Relaxed structures: Nb3TaMo4

In Nb3TaMo4, every Mo atom was replaced by Ti, Co or Ru. Each began in the structure of Nb3TaMo4, and the atoms and the lattice relaxed within its symmetry.

Nb3TaTi4 (P4/mmm), unstable to distortion according to a learned potential, relaxed in PBEsol:
{"group": "P4/mmm", "cell": {"a": 3.226, "c": 12.898}, "sites": [["Nb", "1a", 0, 0, 0], ["Nb", "2g", 0, 0, 0.2497], ["Ta", "1b", 0, 0, 0.5], ["Ti", "2h", 0.5, 0.5, 0.125], ["Ti", "2h", 0.5, 0.5, 0.3736]]}

Nb3TaCo4 (P4/mmm), spin-polarized, relaxed in PBEsol:
{"group": "P4/mmm", "cell": {"a": 3.045, "c": 12.155}, "sites": [["Co", "2h", 0.5, 0.5, 0.1251], ["Co", "2h", 0.5, 0.5, 0.3779], ["Nb", "1a", 0, 0, 0], ["Nb", "2g", 0, 0, 0.2498], ["Ta", "1b", 0, 0, 0.5]]}

Nb3TaRu4 (P4/mmm), relaxed in r2SCAN:
{"group": "P4/mmm", "cell": {"a": 3.036, "c": 13.768}, "sites": [["Nb", "1a", 0, 0, 0], ["Nb", "2g", 0, 0, 0.2501], ["Ru", "2h", 0.5, 0.5, 0.1154], ["Ru", "2h", 0.5, 0.5, 0.3852], ["Ta", "1b", 0, 0, 0.5]]}

Nb3TaRu4 (P4/mmm), relaxed in PBEsol:
{"group": "P4/mmm", "cell": {"a": 3.015, "c": 13.689}, "sites": [["Nb", "1a", 0, 0, 0], ["Nb", "2g", 0, 0, 0.25], ["Ru", "2h", 0.5, 0.5, 0.117], ["Ru", "2h", 0.5, 0.5, 0.3837], ["Ta", "1b", 0, 0, 0.5]]}

Nb3TaRu4 (P4/mmm), relaxed in HSE06:
{"group": "P4/mmm", "cell": {"a": 3.041, "c": 13.579}, "sites": [["Nb", "1a", 0, 0, 0], ["Nb", "2g", 0, 0, 0.2497], ["Ru", "2h", 0.5, 0.5, 0.1135], ["Ru", "2h", 0.5, 0.5, 0.3861], ["Ta", "1b", 0, 0, 0.5]]}

Nb3TaTi4 (P4/mmm), held on the lattice of Nb3TaMo4, relaxed in r2SCAN:
{"group": "P4/mmm", "cell": {"a": 3.216, "c": 12.904}, "sites": [["Nb", "1a", 0, 0, 0], ["Nb", "2g", 0, 0, 0.2496], ["Ta", "1b", 0, 0, 0.5], ["Ti", "2h", 0.5, 0.5, 0.1252], ["Ti", "2h", 0.5, 0.5, 0.3736]]}

Nb3TaTi4 (P4/mmm), held on the lattice of Nb3TaMo4, relaxed in PBEsol:
{"group": "P4/mmm", "cell": {"a": 3.192, "c": 12.81}, "sites": [["Nb", "1a", 0, 0, 0], ["Nb", "2g", 0, 0, 0.2497], ["Ta", "1b", 0, 0, 0.5], ["Ti", "2h", 0.5, 0.5, 0.1248], ["Ti", "2h", 0.5, 0.5, 0.3734]]}
